Crystal record: AlInSiS (Cc)

This crystal was built from Al2SiS (I-42d) by replacing 50% of the Al by In in an ordered pattern.

r2SCAN: meta-GGA DFT (our DFT code), gave the structure
G0W0@PBE: many-body GW (VASP), at the r2SCAN geometry
PBEsol: plane-wave DFT (our DFT code), relaxed for itself

Computing times, on virtual CPUs of a shared AMD EPYC server
Method | k-points | One run
r2SCAN (our DFT code) | 6×6×6 | 2.1 min on 1 CPU
PBEsol (our DFT code) | 6×6×6 | 58 s on 1 CPU
MS2 (GPAW) | 6×6×6 | not given
mBEEF (VASP) | 6×6×6 | not given
HSE06 (our DFT code) | 3×3×3 | 47 s on 1 CPU
DSH (our DFT code) | 3×3×3 | 66 s on 1 CPU
G0W0@PBE (VASP) | 4×4×4 | not given
QSGW (VASP) | 2×2×2 | not given
One run is the wall time to compute the 8-atom cell from scratch, at fixed geometry with those k-points, plus any analysis of its bands, orbitals and charges, which differs between methods. One run of DSH (our DFT code) leaves out the run for its permittivity.

The G0W0@PBE gap is rough, as its basis and k-mesh aren't fully converged. The formation energy's elemental references include the S8 molecule.

Property | Method and value
Band gap (eV) | r2SCAN gives 1.59, G0W0@PBE gives 1.83, PBEsol gives 1.21
Formation energy (eV/atom) | r2SCAN gives −0.378, PBEsol gives −0.254
Volume per atom (Å³) | r2SCAN gives 24.26, PBEsol gives 23.98
Mean static permittivity | r2SCAN gives 13.4

In r2SCAN the gap is indirect; the valence edge is mainly Si p and S p. QSGW tends to overestimate gaps. The self-consistent QSGW in the program VASP gives a band gap of 2.10 eV.

At 0 K, r2SCAN finds no imaginary vibration at the zone centre. Its r2SCAN energy of mixing from Al2SiS and In2SiS in the I-42d structure is −11 meV/atom.

The crystal is monoclinic (Cc). Its primitive cell in JSON:
{"lattice_angstrom": [[-2.8422, 2.8422, 5.7882], [2.9208, -2.9208, 5.8657], [2.8512, 2.9299, -5.8269]], "species": ["Al", "Al", "In", "In", "Si", "Si", "S", "S"], "fractional": [[0.621, 0.615, 0.4878], [0.8833, 0.3773, 0.0122], [0.3837, 0.8982, 0.0303], [0.1034, 0.1178, 0.4697], [0.7593, 0.2846, 0.5433], [0.966, 0.9913, 0.9567], [0.2529, 0.7192, 0.4727], [0.5302, 0.4965, 0.0273]]}